Relaxed structures: CaAu2

In CaAu2, every Au atom was replaced by Cu, Pd or Hg. Each began in the structure of CaAu2, and the atoms and the lattice relaxed within its symmetry.

CaAu2 (Imma), relaxed in SG4 (VASP):
{"group": "Imma", "cell": {"a": 4.6, "b": 6.979, "c": 8.122}, "sites": [["Au", "8h", 0, 0.043, 0.3385], ["Ca", "4e", 0, 0.25, 0.9568]]}

CaAu2 (Imma), relaxed in HSE06 (our DFT code):
{"group": "Imma", "cell": {"a": 4.622, "b": 7.141, "c": 8.29}, "sites": [["Au", "8h", 0, 0.0408, 0.3391], ["Ca", "4e", 0, 0.25, 0.959]]}

CaCu2 (Imma), relaxed in PBEsol (our DFT code):
{"group": "Imma", "cell": {"a": 4.267, "b": 6.894, "c": 7.23}, "sites": [["Ca", "4e", 0, 0.25, 0.9487], ["Cu", "8h", 0, 0.0647, 0.3378]]}

CaCu2 (Imma), relaxed in SG4 (VASP):
{"group": "Imma", "cell": {"a": 4.285, "b": 6.919, "c": 7.26}, "sites": [["Ca", "4e", 0, 0.25, 0.9481], ["Cu", "8h", 0, 0.0653, 0.3376]]}

CaCu2 (Imma), relaxed in HSE06 (our DFT code):
{"group": "Imma", "cell": {"a": 4.343, "b": 7.095, "c": 7.489}, "sites": [["Ca", "4e", 0, 0.25, 0.9507], ["Cu", "8h", 0, 0.0628, 0.3372]]}

CaPd2 (Imma), unstable to distortion according to a learned potential, relaxed in PBEsol (our DFT code):
{"group": "Imma", "cell": {"a": 4.429, "b": 6.939, "c": 7.648}, "sites": [["Ca", "4e", 0, 0.25, 0.9495], ["Pd", "8h", 0, 0.0511, 0.3375]]}

CaPd2 (Imma), unstable to distortion according to a learned potential, relaxed in SG4 (VASP):
{"group": "Imma", "cell": {"a": 4.441, "b": 6.929, "c": 7.665}, "sites": [["Ca", "4e", 0, 0.25, 0.9495], ["Pd", "8h", 0, 0.0517, 0.3376]]}

CaPd2 (Imma), unstable to distortion according to a learned potential, relaxed in r2SCAN (our DFT code):
{"group": "Imma", "cell": {"a": 4.439, "b": 7.07, "c": 7.701}, "sites": [["Ca", "4e", 0, 0.25, 0.9492], ["Pd", "8h", 0, 0.0509, 0.3377]]}

CaPd2 (Imma), unstable to distortion according to a learned potential, relaxed in HSE06 (our DFT code):
{"group": "Imma", "cell": {"a": 4.483, "b": 6.897, "c": 7.905}, "sites": [["Ca", "4e", 0, 0.25, 0.9506], ["Pd", "8h", 0, 0.0495, 0.3389]]}

CaHg2 (Imma), relaxed in PBEsol (our DFT code):
{"group": "Imma", "cell": {"a": 4.9, "b": 7.024, "c": 8.486}, "sites": [["Ca", "4e", 0, 0.25, 0.9915], ["Hg", "8h", 0, 0.0099, 0.3335]]}

CaHg2 (Imma), relaxed in SG4 (VASP):
{"group": "Imma", "cell": {"a": 4.919, "b": 6.993, "c": 8.522}, "sites": [["Ca", "4e", 0, 0.25, 0.9966], ["Hg", "8h", 0, 0.0038, 0.3334]]}

CaCu2 (Imma), held on the lattice of CaAu2, relaxed in PBEsol (our DFT code):
{"group": "Imma", "cell": {"a": 4.586, "b": 6.98, "c": 8.146}, "sites": [["Ca", "4e", 0, 0.25, 0.955], ["Cu", "8h", 0, 0.0692, 0.3218]]}

CaCu2 (Imma), held on the lattice of CaAu2, relaxed in SG4 (VASP):
{"group": "Imma", "cell": {"a": 4.599, "b": 6.979, "c": 8.124}, "sites": [["Ca", "4e", 0, 0.25, 0.9536], ["Cu", "8h", 0, 0.0682, 0.3267]]}

CaCu2 (Imma), held on the lattice of CaAu2, relaxed in r2SCAN (our DFT code):
{"group": "Imma", "cell": {"a": 4.622, "b": 7.076, "c": 8.203}, "sites": [["Ca", "4e", 0, 0.25, 0.9543], ["Cu", "8h", 0, 0.0722, 0.314]]}

CaCu2 (Imma), held on the lattice of CaAu2, relaxed in HSE06 (our DFT code):
{"group": "Imma", "cell": {"a": 4.625, "b": 7.142, "c": 8.286}, "sites": [["Ca", "4e", 0, 0.25, 0.9542], ["Cu", "8h", 0, 0.0652, 0.3276]]}
